Relaxed structures: TiTe2

One point defect at a time was put into TiTe2: Ti vacancy; Te-on-Ti antisite; Te vacancy. The perfect cell has 36 atoms. Its lattice was held, and the atoms relaxed.

TiTe2 (R-3m), relaxed in r2SCAN+D3(BJ):
{"group": "R-3m", "cell": {"a": 3.752, "c": 20.636}, "sites": [["Te", "6c", 0, 0, 0.2502], ["Ti", "3a", 0, 0, 0]]}

A neutral Ti vacancy in TiTe2 (R-3m), 36-atom cell, relaxed in r2SCAN+D3(BJ):
{"group": "C2/m", "cell": {"a": 17.51, "b": 11.257, "c": 12.999, "beta": 128.22}, "sites": [["Te", "4i", 0.1173, 0, 0.9369], ["Te", "4i", 0.1244, 0.5, 0.6853], ["Te", "4i", 0.1245, 0, 0.4362], ["Te", "4i", 0.1265, 0.5, 0.1932], ["Te", "8j", 0.1216, 0.175, 0.1851], ["Te", "8j", 0.1248, 0.1656, 0.6875], ["Te", "8j", 0.1248, 0.3353, 0.9366], ["Te", "8j", 0.1249, 0.334, 0.4379], ["Ti", "2c", 0, 0, 0.5], ["Ti", "4g", 0, 0.3361, 0], ["Ti", "4h", 0, 0.3292, 0.5], ["Ti", "4i", 0.0001, 0.5, 0.7463], ["Ti", "8j", 0.0002, 0.1642, 0.7548]]}

A neutral Ti vacancy in TiTe2 (R-3m), 36-atom cell, relaxed in rVV10 (doubtful: it relaxed to a cell whose proportions differ from the given one's by over 8%):
{"group": "C2/m", "cell": {"a": 17.62, "b": 11.409, "c": 13.173, "beta": 128.54}, "sites": [["Te", "4i", 0.1195, 0, 0.9379], ["Te", "4i", 0.126, 0.5, 0.687], ["Te", "4i", 0.1261, 0, 0.4379], ["Te", "4i", 0.1277, 0.5, 0.1933], ["Te", "8j", 0.1225, 0.1724, 0.1854], ["Te", "8j", 0.1262, 0.3354, 0.9374], ["Te", "8j", 0.1265, 0.1657, 0.6889], ["Te", "8j", 0.1268, 0.3338, 0.4398], ["Ti", "2c", 0, 0, 0.5], ["Ti", "4g", 0, 0.3354, 0], ["Ti", "4h", 0, 0.329, 0.5], ["Ti", "4i", 0.0005, 0.5, 0.2546], ["Ti", "8j", 0, 0.1643, 0.2453]]}

A neutral Te-on-Ti antisite in TiTe2 (R-3m), 36-atom cell, relaxed in r2SCAN+D3(BJ):
{"group": "C2/m", "cell": {"a": 17.51, "b": 11.257, "c": 12.999, "beta": 128.22}, "sites": [["Te", "2a", 0, 0, 0], ["Te", "4i", 0.124, 0, 0.437], ["Te", "4i", 0.126, 0.5, 0.1909], ["Te", "4i", 0.1263, 0.5, 0.6892], ["Te", "4i", 0.1277, 0, 0.9257], ["Te", "8j", 0.1245, 0.333, 0.9367], ["Te", "8j", 0.1255, 0.3367, 0.4402], ["Te", "8j", 0.1259, 0.1677, 0.6841], ["Te", "8j", 0.1269, 0.1799, 0.1969], ["Ti", "2c", 0, 0, 0.5], ["Ti", "4g", 0, 0.3412, 0], ["Ti", "4h", 0, 0.3333, 0.5], ["Ti", "4i", 0.0016, 0.5, 0.7478], ["Ti", "8j", 0.0004, 0.17, 0.7453]]}

A neutral Te-on-Ti antisite in TiTe2 (R-3m), 36-atom cell, relaxed in rVV10 (doubtful: it relaxed to a cell whose proportions differ from the given one's by over 8%):
{"group": "C2/m", "cell": {"a": 17.62, "b": 11.409, "c": 13.173, "beta": 128.54}, "sites": [["Te", "2a", 0, 0, 0], ["Te", "4i", 0.1257, 0, 0.4383], ["Te", "4i", 0.1275, 0.5, 0.1927], ["Te", "4i", 0.1286, 0.5, 0.6909], ["Te", "4i", 0.1303, 0, 0.9262], ["Te", "8j", 0.1263, 0.3327, 0.9383], ["Te", "8j", 0.1271, 0.3371, 0.4417], ["Te", "8j", 0.1276, 0.1677, 0.6852], ["Te", "8j", 0.1292, 0.1815, 0.1997], ["Ti", "2c", 0, 0, 0.5], ["Ti", "4g", 0, 0.3419, 0], ["Ti", "4h", 0, 0.333, 0.5], ["Ti", "4i", 0.0023, 0.5, 0.7476], ["Ti", "8j", 0.0005, 0.1699, 0.7453]]}

A neutral Te vacancy in TiTe2 (R-3m), 36-atom cell, relaxed in r2SCAN+D3(BJ):
35
Lattice="-5.21 5.6287 7.0363 -5.21 -5.6287 7.0363 7.7832 -5.6287 6.6511" pbc="T T T"
Te 0.189 -3.703 5.161
Te -3.066 -1.817 5.278
Te -3.066 1.817 5.278
Ti 4.591 -3.818 6.699
Ti -1.935 -3.708 6.929
Ti 1.46 -2.12 6.996
Ti -2.299 0 7.121
Te 5.687 -5.629 8.409
Te -0.81 -1.824 8.548
Te -0.81 1.824 8.548
Te -0.816 -5.629 8.605
Te 2.508 -3.853 8.602
Te -4.079 -3.769 8.697
Te -4.079 3.769 8.697
Te -4.238 0 8.807
Te 1.455 -9.373 11.945
Te 1.455 -1.885 11.945
Te 1.383 -5.629 12.002
Te -1.886 -7.506 12.108
Te -1.886 -3.752 12.108
Te -1.77 0 12.059
Te -5.021 -1.926 12.198
Te -8.281 0 12.265
Ti 2.474 -7.55 13.664
Ti 2.474 -3.707 13.664
Ti -0.619 -1.811 13.735
Ti -0.721 -5.629 13.771
Ti -3.97 0 13.845
Ti -3.75 -3.508 14.032
Ti -7.145 -1.921 13.965
Ti -10.322 0 14.026
Te 0.451 -7.513 15.455
Te -2.844 -5.629 15.515
Te 0.451 -3.744 15.455
Te -2.702 -1.775 15.638

A neutral Te vacancy in TiTe2 (R-3m), 36-atom cell, relaxed in rVV10 (doubtful: it relaxed to a cell whose proportions differ from the given one's by over 8%):
35
Lattice="-5.2823 5.7043 7.0507 -5.2823 -5.7043 7.0507 7.8853 -5.7043 6.6604" pbc="T T T"
Te 0.187 -3.753 5.142
Te -3.113 -1.842 5.264
Te -3.113 1.842 5.264
Ti 4.652 -3.879 6.711
Ti -1.961 -3.748 6.94
Ti 1.484 -2.154 7.004
Ti -2.34 0 7.134
Te 5.767 -5.704 8.452
Te -0.832 -5.704 8.644
Te 2.537 -3.905 8.638
Te -0.822 -1.845 8.58
Te -0.822 1.845 8.58
Te -4.131 -3.818 8.743
Te -4.131 3.818 8.743
Te -4.298 0 8.846
Te 1.472 -9.502 11.945
Te 1.472 -1.906 11.945
Te 1.397 -5.704 12.004
Te -1.912 -7.608 12.102
Te -1.912 -3.8 12.102
Te -1.799 0 12.059
Te -5.095 -1.951 12.193
Te -8.398 0 12.266
Ti 2.494 -7.659 13.69
Ti 2.494 -3.75 13.69
Ti -0.738 -5.704 13.795
Ti -0.631 -1.825 13.761
Ti -4.045 0 13.868
Ti -7.243 -1.956 13.991
Ti -3.798 -3.55 14.055
Ti -10.449 0 14.061
Te 0.45 -7.616 15.508
Te 0.45 -3.793 15.508
Te -2.89 -5.704 15.558
Te -2.746 -1.799 15.688
